Relaxed structures: Ni2GeO4

In Ni2GeO4, one Ge atom in 4 was replaced by Si, In or Bi. All runs used one cell of 28 atoms, in which the atoms and the lattice relaxed.

Ni2GeO4 (I41/amd), spin-polarized, relaxed in r2SCAN (VASP):
{"group": "I4_1/amd", "origin": 2, "cell": {"a": 5.817, "c": 8.226}, "sites": [["Ge", "4b", 0, 0.25, 0.375], ["Ni", "8c", 0, 0, 0], ["O", "16h", 0, 0.0007, 0.7504]]}

Ni2GeO4 (started in I41/amd), spin-polarized, relaxed in PBEsol (VASP):
{"group": "Fd-3m", "origin": 2, "cell": {"a": 8.199}, "sites": [["Ge", "8a", 0.125, 0.125, 0.125], ["Ni", "16d", 0, 0, 0.5], ["O", "32e", 0.0015, 0.0015, 0.7485]]}

Ni2GeO4 (started in I41/amd), spin-polarized, relaxed in SOGGA (VASP):
{"group": "Fd-3m", "origin": 2, "cell": {"a": 8.181}, "sites": [["Ge", "8b", 0.125, 0.125, 0.625], ["Ni", "16c", 0, 0, 0], ["O", "32e", 0.0015, 0.0015, 0.2485]]}

Si substituting for Ge in Ni2GeO4 (I41/amd), 1 in 4, spin-polarized, relaxed in r2SCAN (VASP):
{"group": "P-4m2", "cell": {"a": 5.785, "c": 8.184}, "sites": [["Ge", "1c", 0.5, 0.5, 0.5], ["Ge", "2g", 0, 0.5, 0.2495], ["Ni", "4j", 0, 0.2486, 0.6276], ["Ni", "4k", 0.2466, 0.5, 0.8766], ["O", "4j", 0, 0.2352, 0.8832], ["O", "4j", 0, 0.2499, 0.3767], ["O", "4k", 0.2487, 0.5, 0.6269], ["O", "4k", 0.2527, 0.5, 0.125], ["Si", "1a", 0, 0, 0]]}

Si substituting for Ge in Ni2GeO4 (I41/amd), 1 in 4, spin-polarized, relaxed in PBEsol (VASP):
{"group": "P-4m2", "cell": {"a": 5.766, "c": 8.157}, "sites": [["Ge", "1c", 0.5, 0.5, 0.5], ["Ge", "2g", 0, 0.5, 0.2495], ["Ni", "4j", 0, 0.2489, 0.6276], ["Ni", "4k", 0.2466, 0.5, 0.8765], ["O", "4j", 0, 0.2371, 0.8823], ["O", "4j", 0, 0.2476, 0.3779], ["O", "4k", 0.2463, 0.5, 0.6281], ["O", "4k", 0.2552, 0.5, 0.1239], ["Si", "1a", 0, 0, 0]]}

Si substituting for Ge in Ni2GeO4 (I41/amd), 1 in 4, spin-polarized, relaxed in SOGGA (VASP):
{"group": "P-4m2", "cell": {"a": 5.753, "c": 8.139}, "sites": [["Ge", "1c", 0.5, 0.5, 0.5], ["Ge", "2g", 0, 0.5, 0.2494], ["Ni", "4j", 0, 0.2489, 0.6276], ["Ni", "4k", 0.2465, 0.5, 0.8764], ["O", "4j", 0, 0.2374, 0.8821], ["O", "4j", 0, 0.2476, 0.3779], ["O", "4k", 0.2464, 0.5, 0.628], ["O", "4k", 0.2552, 0.5, 0.1239], ["Si", "1a", 0, 0, 0]]}

In substituting for Ge in Ni2GeO4 (I41/amd), 1 in 4, spin-polarized, relaxed in r2SCAN (VASP):
{"group": "P-4m2", "cell": {"a": 5.85, "c": 8.367}, "sites": [["Ge", "1c", 0.5, 0.5, 0.5], ["Ge", "2g", 0, 0.5, 0.2499], ["In", "1a", 0, 0, 0], ["Ni", "4j", 0, 0.2535, 0.6204], ["Ni", "4k", 0.2518, 0.5, 0.869], ["O", "4j", 0, 0.2493, 0.3726], ["O", "4j", 0, 0.2811, 0.8552], ["O", "4k", 0.2505, 0.5, 0.123], ["O", "4k", 0.2511, 0.5, 0.6215]]}

In substituting for Ge in Ni2GeO4 (I41/amd), 1 in 4, spin-polarized, relaxed in PBEsol (VASP):
{"group": "P-4m2", "cell": {"a": 5.825, "c": 8.342}, "sites": [["Ge", "1c", 0.5, 0.5, 0.5], ["Ge", "2g", 0, 0.5, 0.2492], ["In", "1a", 0, 0, 0], ["Ni", "4j", 0, 0.2526, 0.6205], ["Ni", "4k", 0.2518, 0.5, 0.8691], ["O", "4j", 0, 0.2469, 0.3738], ["O", "4j", 0, 0.2826, 0.8536], ["O", "4k", 0.2485, 0.5, 0.6224], ["O", "4k", 0.2532, 0.5, 0.1211]]}

In substituting for Ge in Ni2GeO4 (I41/amd), 1 in 4, spin-polarized, relaxed in SOGGA (VASP):
{"group": "P-4m2", "cell": {"a": 5.811, "c": 8.324}, "sites": [["Ge", "1c", 0.5, 0.5, 0.5], ["Ge", "2g", 0, 0.5, 0.2491], ["In", "1a", 0, 0, 0], ["Ni", "4j", 0, 0.2526, 0.6203], ["Ni", "4k", 0.252, 0.5, 0.8691], ["O", "4j", 0, 0.247, 0.3736], ["O", "4j", 0, 0.2827, 0.8535], ["O", "4k", 0.2486, 0.5, 0.6224], ["O", "4k", 0.253, 0.5, 0.1209]]}

Bi substituting for Ge in Ni2GeO4 (I41/amd), 1 in 4, spin-polarized, relaxed in r2SCAN (VASP):
{"group": "P-4m2", "cell": {"a": 5.904, "c": 8.411}, "sites": [["Bi", "1a", 0, 0, 0], ["Ge", "1c", 0.5, 0.5, 0.5], ["Ge", "2g", 0, 0.5, 0.2502], ["Ni", "4j", 0, 0.2554, 0.6162], ["Ni", "4k", 0.255, 0.5, 0.8658], ["O", "4j", 0, 0.2492, 0.3719], ["O", "4j", 0, 0.2847, 0.848], ["O", "4k", 0.2451, 0.5, 0.1222], ["O", "4k", 0.2516, 0.5, 0.6197]]}

Bi substituting for Ge in Ni2GeO4 (I41/amd), 1 in 4, spin-polarized, relaxed in PBEsol (VASP):
{"group": "P-4m2", "cell": {"a": 5.871, "c": 8.415}, "sites": [["Bi", "1a", 0, 0, 0], ["Ge", "1c", 0.5, 0.5, 0.5], ["Ge", "2g", 0, 0.5, 0.2494], ["Ni", "4j", 0, 0.2552, 0.6159], ["Ni", "4k", 0.2532, 0.5, 0.8651], ["O", "4j", 0, 0.2467, 0.3725], ["O", "4j", 0, 0.2895, 0.8446], ["O", "4k", 0.2491, 0.5, 0.62], ["O", "4k", 0.2497, 0.5, 0.1204]]}

Bi substituting for Ge in Ni2GeO4 (I41/amd), 1 in 4, spin-polarized, relaxed in SOGGA (VASP):
{"group": "P-4m2", "cell": {"a": 5.857, "c": 8.393}, "sites": [["Bi", "1a", 0, 0, 0], ["Ge", "1c", 0.5, 0.5, 0.5], ["Ge", "2g", 0, 0.5, 0.2491], ["Ni", "4j", 0, 0.255, 0.6157], ["Ni", "4k", 0.2535, 0.5, 0.8653], ["O", "4j", 0, 0.2468, 0.3722], ["O", "4j", 0, 0.2893, 0.8445], ["O", "4k", 0.2491, 0.5, 0.6201], ["O", "4k", 0.2494, 0.5, 0.12]]}
